Relaxed structures: Hf3Ti2Se8Te2

In a sheet of Hf3Ti2Se8Te2, one Se atom in 16 (site 1 of 8) was replaced by S, Cl or Sb. All runs used one cell of 30 atoms, in which the atoms and the in-plane lattice relaxed.

A sheet of Hf3Ti2Se8Te2, relaxed in r2SCAN:
30
Lattice="1.8668 16.1832 0 -7.4658 -0.0002 0 0 0 16.4891" pbc="T T F"
Te -3.733 10.735 6.497
Te 0 10.735 6.497
Te -5.599 1.258 6.572
Te -1.866 1.258 6.572
Se -5.599 14.078 6.816
Se -1.866 14.078 6.816
Se -3.733 4.34 6.948
Se 0 4.34 6.948
Se -5.599 7.379 6.894
Se -1.866 7.379 6.894
Hf -3.733 0.061 8.418
Hf 0 0.061 8.418
Ti -3.735 6.386 8.391
Ti -0.002 6.386 8.391
Hf -5.599 9.568 8.385
Hf -1.866 9.568 8.385
Hf -3.733 12.962 8.353
Hf 0 12.962 8.353
Ti -5.598 3.362 8.462
Ti -1.866 3.362 8.462
Se -3.733 2.263 9.88
Se 0 2.263 9.88
Se -5.599 5.415 9.904
Se -1.866 5.416 9.904
Se -3.733 8.523 9.907
Se 0 8.523 9.907
Se -5.599 11.813 9.87
Se -1.866 11.813 9.87
Se -3.732 15.138 9.927
Se 0 15.138 9.927

A sheet of Hf3Ti2Se8Te2, relaxed in PBEsol:
30
Lattice="1.8195 15.8221 0 -7.27 -0.0009 0 0 0 16.4891" pbc="T T F"
Te -5.452 1.238 6.539
Te -1.817 1.239 6.539
Te -3.634 10.493 6.477
Te 0.001 10.494 6.477
Se -5.451 13.766 6.79
Se -1.816 13.767 6.79
Se -3.635 4.236 6.896
Se 0 4.236 6.896
Se -5.452 7.211 6.855
Se -1.817 7.212 6.855
Hf -3.635 0.071 8.425
Hf 0 0.072 8.425
Ti -5.451 3.299 8.448
Ti -1.816 3.299 8.448
Ti -3.635 6.237 8.384
Ti 0 6.237 8.384
Hf -5.452 9.338 8.396
Hf -1.817 9.338 8.396
Hf -3.632 12.679 8.369
Hf 0.003 12.68 8.369
Se -3.635 2.229 9.901
Se 0 2.23 9.901
Se -5.452 5.297 9.923
Se -1.817 5.298 9.923
Se -3.635 8.308 9.946
Se 0 8.308 9.946
Se -5.451 11.537 9.908
Se -1.816 11.538 9.908
Se -3.633 14.804 9.966
Se 0.002 14.804 9.966

A sheet of Hf3Ti2Se8Te2, relaxed in r2SCAN+D3(BJ):
30
Lattice="1.8572 16.0987 0 -7.4281 -0.0001 0 0 0 16.4891" pbc="T T F"
Te -3.714 10.678 6.493
Te 0 10.678 6.493
Te -5.571 1.252 6.565
Te -1.857 1.253 6.565
Se -5.571 14.006 6.811
Se -1.857 14.006 6.811
Se -3.714 4.317 6.939
Se 0 4.317 6.939
Se -5.571 7.338 6.889
Se -1.857 7.338 6.889
Hf -3.714 0.064 8.418
Hf 0 0.064 8.418
Ti -3.714 6.351 8.393
Ti 0 6.351 8.393
Hf -5.571 9.516 8.386
Hf -1.856 9.516 8.386
Hf -3.715 12.895 8.353
Hf -0.001 12.895 8.353
Ti -5.571 3.345 8.457
Ti -1.857 3.345 8.457
Se -3.714 2.254 9.885
Se 0 2.254 9.885
Se -5.571 5.387 9.909
Se -1.857 5.387 9.909
Se -3.714 8.476 9.915
Se 0 8.476 9.915
Se -5.571 11.751 9.877
Se -1.857 11.751 9.877
Se -3.714 15.06 9.932
Se 0 15.06 9.932

S substituting for Se (site 1 of 8) in a sheet of Hf3Ti2Se8Te2, 1 in 16, relaxed in r2SCAN:
30
Lattice="1.8633 16.1495 0 -7.4504 -0.0003 0 0 0 16.4891" pbc="T T F"
Te -3.723 10.716 6.511
Te -0.001 10.721 6.51
Te -1.864 1.243 6.585
Te -5.586 1.263 6.585
Se -5.584 14.051 6.84
Se -1.865 14.05 6.84
Se -3.714 4.328 6.921
Se -0.012 4.322 6.922
Se -5.589 7.379 6.865
Se -1.861 7.358 6.886
Hf -3.724 0.07 8.443
Hf 0 0.063 8.44
Ti -3.755 6.346 8.391
Ti 0.027 6.367 8.375
Hf -5.586 9.544 8.393
Hf -1.865 9.527 8.39
Hf -3.721 12.936 8.381
Hf -0.001 12.93 8.378
Ti -5.591 3.386 8.461
Ti -1.857 3.366 8.457
S -5.588 5.411 9.707
Se -3.736 2.282 9.884
Se 0.01 2.283 9.884
Se -1.864 5.411 9.892
Se -3.729 8.483 9.911
Se 0.005 8.478 9.911
Se -5.589 11.777 9.892
Se -1.86 11.774 9.89
Se -3.725 15.11 9.954
Se 0.002 15.112 9.951

S substituting for Se (site 1 of 8) in a sheet of Hf3Ti2Se8Te2, 1 in 16, relaxed in PBEsol:
30
Lattice="1.8158 15.7958 0 -7.2589 -0.0005 0 0 0 16.4891" pbc="T T F"
Te -3.628 10.477 6.49
Te 0.001 10.485 6.487
Te -5.441 1.25 6.554
Te -1.816 1.224 6.552
Se -5.448 7.21 6.829
Se -1.81 7.194 6.85
Se -5.439 13.75 6.81
Se -1.819 13.745 6.81
Se -3.616 4.227 6.875
Se -0.013 4.217 6.878
Hf -3.626 0.085 8.447
Hf -0.003 0.072 8.444
Ti -1.803 3.312 8.446
Ti -3.662 6.2 8.381
Ti 0.033 6.221 8.374
Hf -5.441 9.323 8.403
Hf -1.818 9.299 8.401
Hf -3.625 12.665 8.394
Hf -0.004 12.651 8.387
Ti -5.447 3.315 8.456
S -5.442 5.298 9.728
Se -3.642 2.245 9.908
Se 0.01 2.247 9.908
Se -1.817 5.295 9.914
Se -3.632 8.278 9.949
Se 0.003 8.27 9.949
Se -5.447 11.507 9.925
Se -1.811 11.507 9.922
Se -3.629 14.782 9.99
Se 0.002 14.784 9.985

S substituting for Se (site 1 of 8) in a sheet of Hf3Ti2Se8Te2, 1 in 16, relaxed in r2SCAN+D3(BJ):
30
Lattice="1.8547 16.0679 0 -7.4135 -0.0006 0 0 0 16.4891" pbc="T T F"
Te -3.705 10.66 6.506
Te 0 10.665 6.505
Te -1.854 1.237 6.577
Te -5.558 1.258 6.577
Se -5.556 13.982 6.834
Se -1.856 13.981 6.834
Se -3.694 4.305 6.914
Se -0.012 4.299 6.915
Se -5.56 7.339 6.86
Se -1.851 7.319 6.881
Hf -3.707 0.074 8.442
Hf -0.002 0.067 8.44
Ti -3.735 6.313 8.393
Ti 0.031 6.332 8.378
Hf -5.557 9.495 8.394
Hf -1.854 9.476 8.391
Hf -3.704 12.871 8.38
Hf -0.003 12.864 8.376
Ti -5.562 3.365 8.459
Ti -1.848 3.353 8.452
S -5.559 5.383 9.713
Se -3.717 2.273 9.89
Se 0.01 2.275 9.89
Se -1.854 5.382 9.899
Se -3.71 8.438 9.919
Se 0.005 8.433 9.919
Se -5.561 11.717 9.898
Se -1.85 11.715 9.896
Se -3.707 15.034 9.959
Se 0.002 15.037 9.956

Cl substituting for Se (site 1 of 8) in a sheet of Hf3Ti2Se8Te2, 1 in 16, relaxed in r2SCAN:
30
Lattice="1.872 16.1463 0 -7.4794 -0.001 0 0 0 16.4891" pbc="T T F"
Te -3.734 10.712 6.545
Te -0.008 10.72 6.542
Te -5.61 1.21 6.572
Te -1.867 1.203 6.573
Se -1.872 7.409 6.849
Se -3.75 4.344 6.908
Se 0.014 4.347 6.915
Se -5.61 7.363 6.89
Se -5.605 14.034 6.861
Se -1.87 14.04 6.871
Ti -3.643 6.416 8.333
Ti -0.103 6.427 8.325
Ti -5.602 3.231 8.367
Ti -1.871 3.371 8.361
Hf -5.607 9.509 8.393
Hf -1.874 9.616 8.443
Hf -3.752 12.942 8.406
Hf 0.017 12.921 8.403
Hf -3.723 0.048 8.46
Hf -0.014 0.067 8.464
Se -3.749 2.298 9.85
Cl -5.605 5.377 9.75
Se 0.014 2.3 9.853
Se -1.869 5.414 9.87
Se -3.737 8.464 9.921
Se -0.005 8.461 9.916
Se -5.609 11.772 9.912
Se -1.866 11.789 9.939
Se -3.738 15.112 9.972
Se 0.004 15.117 9.984

Cl substituting for Se (site 1 of 8) in a sheet of Hf3Ti2Se8Te2, 1 in 16, relaxed in PBEsol:
30
Lattice="1.8223 15.7987 0 -7.2736 -0.0018 0 0 0 16.4891" pbc="T T F"
Te -5.455 1.19 6.542
Te -1.814 1.196 6.542
Te -3.63 10.491 6.513
Te -0.006 10.496 6.511
Se -5.451 7.199 6.85
Se -1.818 7.239 6.824
Se -5.451 13.731 6.832
Se -1.816 13.739 6.839
Se -3.644 4.237 6.866
Se 0.01 4.241 6.869
Ti -3.561 6.265 8.327
Ti -0.076 6.267 8.326
Ti -5.448 3.198 8.365
Ti -1.819 3.299 8.378
Hf -5.454 9.295 8.405
Hf -1.82 9.381 8.442
Hf -3.643 12.674 8.422
Hf 0.015 12.659 8.422
Hf -3.628 0.058 8.457
Hf -0.01 0.076 8.459
Cl -5.454 5.269 9.755
Se -3.646 2.261 9.878
Se 0.012 2.261 9.881
Se -1.815 5.305 9.894
Se -5.451 11.5 9.947
Se -3.633 8.264 9.954
Se -0.003 8.265 9.95
Se -1.814 11.518 9.97
Se -3.632 14.79 10.011
Se 0.004 14.792 10.017

Cl substituting for Se (site 1 of 8) in a sheet of Hf3Ti2Se8Te2, 1 in 16, relaxed in r2SCAN+D3(BJ):
30
Lattice="1.8611 16.0664 0 -7.438 -0.0007 0 0 0 16.4891" pbc="T T F"
Te -3.714 10.658 6.54
Te -0.009 10.666 6.538
Te -5.579 1.204 6.564
Te -1.857 1.199 6.566
Se -1.862 7.37 6.847
Se -3.729 4.322 6.898
Se 0.013 4.325 6.905
Se -5.579 7.326 6.884
Se -5.575 13.965 6.855
Se -1.861 13.971 6.865
Ti -3.628 6.381 8.333
Ti -0.098 6.391 8.327
Ti -5.57 3.221 8.361
Ti -1.859 3.354 8.363
Hf -5.576 9.462 8.397
Hf -1.864 9.563 8.444
Hf -3.73 12.879 8.408
Hf 0.016 12.858 8.404
Hf -3.703 0.051 8.459
Hf -0.013 0.069 8.463
Cl -5.575 5.352 9.753
Se -3.73 2.291 9.855
Se 0.014 2.292 9.858
Se -1.859 5.387 9.876
Se -3.718 8.419 9.929
Se -0.004 8.417 9.925
Se -5.579 11.713 9.92
Se -1.856 11.73 9.946
Se -3.717 15.038 9.978
Se 0.003 15.044 9.989

Sb substituting for Se (site 1 of 8) in a sheet of Hf3Ti2Se8Te2, 1 in 16, relaxed in r2SCAN:
30
Lattice="1.8521 16.1783 0 -7.4544 0.0053 0 0 0 16.4891" pbc="T T F"
Te -5.591 1.228 6.523
Te -1.862 1.252 6.537
Te -3.735 10.734 6.51
Te -0.007 10.732 6.511
Se -5.6 14.064 6.814
Se -1.871 14.061 6.813
Se -3.728 4.347 6.915
Se -0.003 4.344 6.916
Se -5.597 7.395 6.902
Se -1.867 7.41 6.873
Hf -3.728 0.07 8.393
Hf 0.003 0.065 8.394
Ti -1.867 3.348 8.448
Ti -5.593 3.37 8.384
Ti -3.72 6.395 8.353
Ti -0.018 6.391 8.356
Hf -5.6 9.575 8.414
Hf -1.872 9.554 8.404
Hf -3.734 12.96 8.366
Hf -0.012 12.966 8.367
Se -3.723 2.274 9.85
Se -0.005 2.273 9.851
Se -1.869 5.384 9.892
Se -3.743 8.515 9.926
Se -0.002 8.514 9.926
Se -5.601 11.825 9.887
Se -1.873 11.813 9.884
Se -3.737 15.154 9.915
Se -0.012 15.156 9.917
Sb -5.595 5.404 10.21

Sb substituting for Se (site 1 of 8) in a sheet of Hf3Ti2Se8Te2, 1 in 16, relaxed in PBEsol:
30
Lattice="1.8035 15.8258 0 -7.2829 0.008 0 0 0 16.4891" pbc="T T F"
Te -5.463 1.208 6.508
Te -1.818 1.22 6.518
Te -3.647 10.515 6.501
Te -0.014 10.511 6.503
Se -1.826 7.246 6.831
Se -5.476 13.765 6.808
Se -1.833 13.761 6.807
Se -3.641 4.244 6.859
Se -0.004 4.241 6.861
Se -5.472 7.239 6.854
Ti -0.031 6.25 8.33
Ti -3.624 6.256 8.324
Hf -3.642 0.08 8.414
Hf 0.003 0.075 8.415
Ti -5.465 3.293 8.354
Ti -1.826 3.276 8.417
Hf -1.833 9.346 8.416
Hf -5.476 9.357 8.412
Hf -3.655 12.684 8.395
Hf -0.015 12.69 8.394
Se -3.641 2.259 9.868
Se -0.003 2.257 9.871
Se -1.83 5.27 9.891
Se -3.667 8.295 9.948
Se 0 8.296 9.948
Se -1.835 11.541 9.934
Se -5.478 11.553 9.931
Se -3.657 14.831 9.963
Se -0.019 14.833 9.968
Sb -5.468 5.285 10.205

Sb substituting for Se (site 1 of 8) in a sheet of Hf3Ti2Se8Te2, 1 in 16, relaxed in r2SCAN+D3(BJ):
30
Lattice="1.8448 16.0973 0 -7.4178 0.0045 0 0 0 16.4891" pbc="T T F"
Te -5.563 1.224 6.516
Te -1.853 1.246 6.53
Te -3.715 10.677 6.507
Te -0.006 10.676 6.508
Se -5.571 13.993 6.808
Se -1.861 13.991 6.807
Se -3.709 4.326 6.907
Se -0.003 4.323 6.908
Se -5.569 7.356 6.897
Se -1.858 7.37 6.868
Hf -3.71 0.072 8.393
Hf 0.003 0.067 8.393
Ti -1.857 3.331 8.442
Ti -5.565 3.352 8.38
Ti -3.699 6.363 8.354
Ti -0.017 6.359 8.357
Hf -5.572 9.525 8.415
Hf -1.861 9.506 8.406
Hf -3.714 12.895 8.366
Hf -0.01 12.901 8.367
Se -3.705 2.266 9.854
Se -0.005 2.265 9.855
Se -1.859 5.355 9.896
Se -3.723 8.468 9.933
Se 0 8.468 9.934
Se -5.572 11.764 9.894
Se -1.862 11.753 9.892
Se -3.717 15.079 9.92
Se -0.01 15.081 9.922
Sb -5.567 5.373 10.215
